Relaxed structures: Mg6Te5Se

A uniaxial stress strained Mg6Te5Se along [010]. Positive strain is tensile. Indices refer to the conventional cell of the ordered crystal (C2/m). On the cubic axes of the simpler crystal in which Te and Se aren't told apart, [010] is of the type <110>. The atoms and the rest of the lattice relaxed, so that the only stress is the imposed one.

Mg6Te5Se (C2/m), relaxed in LAK (VASP):
{"group": "C2/m", "cell": {"a": 7.262, "b": 12.583, "c": 7.252, "beta": 109.44}, "sites": [["Mg", "4i", 0.2339, 0, 0.7557], ["Mg", "8j", 0.2383, 0.1578, 0.2428], ["Se", "2a", 0, 0, 0], ["Te", "2d", 0, 0.5, 0.5], ["Te", "4g", 0, 0.3325, 0], ["Te", "4h", 0, 0.1667, 0.5]]}

Mg6Te5Se (C2/m), relaxed in WC (SIESTA):
{"group": "C2/m", "cell": {"a": 7.197, "b": 12.465, "c": 7.19, "beta": 109.47}, "sites": [["Mg", "4i", 0.2359, 0, 0.7541], ["Mg", "8j", 0.2398, 0.1592, 0.2429], ["Se", "2a", 0, 0, 0], ["Te", "2d", 0, 0.5, 0.5], ["Te", "4g", 0, 0.3332, 0], ["Te", "4h", 0, 0.1687, 0.5]]}

Mg6Te5Se (C2/m), -1.2% uniaxial strain along [010], relaxed in HSE06 (VASP):
{"group": "C2/m", "cell": {"a": 7.187, "b": 12.268, "c": 7.179, "beta": 109.45}, "sites": [["Mg", "4i", 0.2353, 0, 0.7551], ["Mg", "8j", 0.239, 0.1586, 0.243], ["Se", "2a", 0, 0, 0], ["Te", "2d", 0, 0.5, 0.5], ["Te", "4g", 0, 0.333, 0], ["Te", "4h", 0, 0.1682, 0.5]]}

Mg6Te5Se (C2/m), -1.2% uniaxial strain along [010], relaxed in PBEsol (VASP):
{"group": "C2/m", "cell": {"a": 7.166, "b": 12.23, "c": 7.159, "beta": 109.39}, "sites": [["Mg", "4i", 0.2351, 0, 0.7544], ["Mg", "8j", 0.239, 0.1587, 0.2426], ["Se", "2a", 0, 0, 0], ["Te", "2d", 0, 0.5, 0.5], ["Te", "4g", 0, 0.3333, 0], ["Te", "4h", 0, 0.169, 0.5]]}

Mg6Te5Se (C2/m), -1.2% uniaxial strain along [010], relaxed in r2SCAN (VASP):
{"group": "C2/m", "cell": {"a": 7.21, "b": 12.307, "c": 7.202, "beta": 109.47}, "sites": [["Mg", "4i", 0.2357, 0, 0.7557], ["Mg", "8j", 0.2393, 0.1588, 0.2433], ["Se", "2a", 0, 0, 0], ["Te", "2d", 0, 0.5, 0.5], ["Te", "4g", 0, 0.3329, 0], ["Te", "4h", 0, 0.1678, 0.5]]}

Mg6Te5Se (C2/m), -1.2% uniaxial strain along [010], relaxed in LAK (VASP):
{"group": "C2/m", "cell": {"a": 7.282, "b": 12.433, "c": 7.272, "beta": 109.53}, "sites": [["Mg", "4i", 0.2341, 0, 0.756], ["Mg", "8j", 0.2382, 0.158, 0.2429], ["Se", "2a", 0, 0, 0], ["Te", "2d", 0, 0.5, 0.5], ["Te", "4g", 0, 0.3326, 0], ["Te", "4h", 0, 0.1671, 0.5]]}

Mg6Te5Se (C2/m), -1.2% uniaxial strain along [010], relaxed in WC (SIESTA):
{"group": "C2/m", "cell": {"a": 7.215, "b": 12.316, "c": 7.209, "beta": 109.37}, "sites": [["Mg", "4i", 0.236, 0, 0.7542], ["Mg", "8j", 0.2396, 0.1592, 0.243], ["Se", "2a", 0, 0, 0], ["Te", "2d", 0, 0.5, 0.5], ["Te", "4g", 0, 0.3333, 0], ["Te", "4h", 0, 0.1689, 0.5]]}

Mg6Te5Se (C2/m), -2.4% uniaxial strain along [010], relaxed in HSE06 (VASP):
{"group": "C2/m", "cell": {"a": 7.206, "b": 12.119, "c": 7.199, "beta": 109.41}, "sites": [["Mg", "4i", 0.2353, 0, 0.7552], ["Mg", "8j", 0.2388, 0.1588, 0.243], ["Se", "2a", 0, 0, 0], ["Te", "2d", 0, 0.5, 0.5], ["Te", "4g", 0, 0.3331, 0], ["Te", "4h", 0, 0.1684, 0.5]]}

Mg6Te5Se (C2/m), -2.4% uniaxial strain along [010], relaxed in PBEsol (VASP):
{"group": "C2/m", "cell": {"a": 7.185, "b": 12.081, "c": 7.177, "beta": 109.3}, "sites": [["Mg", "4i", 0.2351, 0, 0.7544], ["Mg", "8j", 0.2388, 0.1588, 0.2426], ["Se", "2a", 0, 0, 0], ["Te", "2d", 0, 0.5, 0.5], ["Te", "4g", 0, 0.3334, 0], ["Te", "4h", 0, 0.1692, 0.5]]}

Mg6Te5Se (C2/m), -2.4% uniaxial strain along [010], relaxed in r2SCAN (VASP):
{"group": "C2/m", "cell": {"a": 7.229, "b": 12.157, "c": 7.222, "beta": 109.47}, "sites": [["Mg", "4i", 0.2357, 0, 0.7557], ["Mg", "8j", 0.2391, 0.1589, 0.2433], ["Se", "2a", 0, 0, 0], ["Te", "2d", 0, 0.5, 0.5], ["Te", "4g", 0, 0.333, 0], ["Te", "4h", 0, 0.168, 0.5]]}

Mg6Te5Se (C2/m), -2.4% uniaxial strain along [010], relaxed in LAK (VASP):
{"group": "C2/m", "cell": {"a": 7.303, "b": 12.282, "c": 7.293, "beta": 109.59}, "sites": [["Mg", "4i", 0.2343, 0, 0.7562], ["Mg", "8j", 0.238, 0.1582, 0.2431], ["Se", "2a", 0, 0, 0], ["Te", "2d", 0, 0.5, 0.5], ["Te", "4g", 0, 0.3327, 0], ["Te", "4h", 0, 0.1674, 0.5]]}

Mg6Te5Se (C2/m), -2.4% uniaxial strain along [010], relaxed in WC (SIESTA):
{"group": "C2/m", "cell": {"a": 7.233, "b": 12.166, "c": 7.228, "beta": 109.25}, "sites": [["Mg", "4i", 0.2359, 0, 0.754], ["Mg", "8j", 0.2395, 0.1592, 0.2429], ["Se", "2a", 0, 0, 0], ["Te", "2d", 0, 0.5, 0.5], ["Te", "4g", 0, 0.3334, 0], ["Te", "4h", 0, 0.1691, 0.5]]}

Mg6Te5Se (C2/m), -3.6% uniaxial strain along [010], relaxed in HSE06 (VASP):
{"group": "C2/m", "cell": {"a": 7.225, "b": 11.97, "c": 7.218, "beta": 109.35}, "sites": [["Mg", "4i", 0.2354, 0, 0.7552], ["Mg", "8j", 0.2387, 0.1589, 0.2431], ["Se", "2a", 0, 0, 0], ["Te", "2d", 0, 0.5, 0.5], ["Te", "4g", 0, 0.3332, 0], ["Te", "4h", 0, 0.1686, 0.5]]}

Mg6Te5Se (C2/m), -3.6% uniaxial strain along [010], relaxed in PBEsol (VASP):
{"group": "C2/m", "cell": {"a": 7.203, "b": 11.933, "c": 7.195, "beta": 109.19}, "sites": [["Mg", "4i", 0.2352, 0, 0.7544], ["Mg", "8j", 0.2386, 0.1589, 0.2427], ["Se", "2a", 0, 0, 0], ["Te", "2d", 0, 0.5, 0.5], ["Te", "4g", 0, 0.3335, 0], ["Te", "4h", 0, 0.1694, 0.5]]}

Mg6Te5Se (C2/m), -3.6% uniaxial strain along [010], relaxed in r2SCAN (VASP):
{"group": "C2/m", "cell": {"a": 7.249, "b": 12.008, "c": 7.241, "beta": 109.44}, "sites": [["Mg", "4i", 0.2358, 0, 0.7558], ["Mg", "8j", 0.2389, 0.159, 0.2434], ["Se", "2a", 0, 0, 0], ["Te", "2d", 0, 0.5, 0.5], ["Te", "4g", 0, 0.3331, 0], ["Te", "4h", 0, 0.1682, 0.5]]}

Mg6Te5Se (C2/m), -3.6% uniaxial strain along [010], relaxed in LAK (VASP):
{"group": "C2/m", "cell": {"a": 7.323, "b": 12.131, "c": 7.313, "beta": 109.63}, "sites": [["Mg", "4i", 0.2344, 0, 0.7565], ["Mg", "8j", 0.2378, 0.1584, 0.2433], ["Se", "2a", 0, 0, 0], ["Te", "2d", 0, 0.5, 0.5], ["Te", "4g", 0, 0.3328, 0], ["Te", "4h", 0, 0.1677, 0.5]]}

Mg6Te5Se (C2/m), -3.6% uniaxial strain along [010], relaxed in WC (SIESTA):
{"group": "C2/m", "cell": {"a": 7.251, "b": 12.016, "c": 7.246, "beta": 109.12}, "sites": [["Mg", "4i", 0.2361, 0, 0.7539], ["Mg", "8j", 0.2391, 0.159, 0.2429], ["Se", "2a", 0, 0, 0], ["Te", "2d", 0, 0.5, 0.5], ["Te", "4g", 0, 0.3334, 0], ["Te", "4h", 0, 0.1693, 0.5]]}

Mg6Te5Se (C2/m), -3.6% uniaxial strain along [010], other dimensions held, relaxed in HSE06 (VASP):
{"group": "C2/m", "cell": {"a": 7.168, "b": 11.97, "c": 7.16, "beta": 109.46}, "sites": [["Mg", "4i", 0.2353, 0, 0.7551], ["Mg", "8j", 0.2388, 0.1588, 0.2429], ["Se", "2a", 0, 0, 0], ["Te", "2d", 0, 0.5, 0.5], ["Te", "4g", 0, 0.3333, 0], ["Te", "4h", 0, 0.1689, 0.5]]}

Mg6Te5Se (C2/m), -3.6% uniaxial strain along [010], other dimensions held, relaxed in PBEsol (VASP):
{"group": "C2/m", "cell": {"a": 7.148, "b": 11.933, "c": 7.14, "beta": 109.46}, "sites": [["Mg", "4i", 0.2351, 0, 0.7543], ["Mg", "8j", 0.2387, 0.1588, 0.2425], ["Se", "2a", 0, 0, 0], ["Te", "2d", 0, 0.5, 0.5], ["Te", "4g", 0, 0.3336, 0], ["Te", "4h", 0, 0.1697, 0.5]]}

Mg6Te5Se (C2/m), -3.6% uniaxial strain along [010], other dimensions held, relaxed in r2SCAN (VASP):
{"group": "C2/m", "cell": {"a": 7.191, "b": 12.008, "c": 7.183, "beta": 109.46}, "sites": [["Mg", "4i", 0.2358, 0, 0.7556], ["Mg", "8j", 0.239, 0.159, 0.2432], ["Se", "2a", 0, 0, 0], ["Te", "2d", 0, 0.5, 0.5], ["Te", "4g", 0, 0.3331, 0], ["Te", "4h", 0, 0.1684, 0.5]]}

Mg6Te5Se (C2/m), -3.6% uniaxial strain along [010], other dimensions held, relaxed in LAK (VASP):
{"group": "C2/m", "cell": {"a": 7.262, "b": 12.131, "c": 7.252, "beta": 109.44}, "sites": [["Mg", "4i", 0.2345, 0, 0.7562], ["Mg", "8j", 0.2381, 0.1583, 0.243], ["Se", "2a", 0, 0, 0], ["Te", "2d", 0, 0.5, 0.5], ["Te", "4g", 0, 0.3329, 0], ["Te", "4h", 0, 0.1679, 0.5]]}

Mg6Te5Se (C2/m), -3.6% uniaxial strain along [010], other dimensions held, relaxed in WC (SIESTA):
{"group": "C2/m", "cell": {"a": 7.197, "b": 12.016, "c": 7.191, "beta": 109.47}, "sites": [["Mg", "4i", 0.2358, 0, 0.7537], ["Mg", "8j", 0.2391, 0.1591, 0.2427], ["Se", "2a", 0, 0, 0], ["Te", "2d", 0, 0.5, 0.5], ["Te", "4g", 0, 0.3335, 0], ["Te", "4h", 0, 0.1697, 0.5]]}
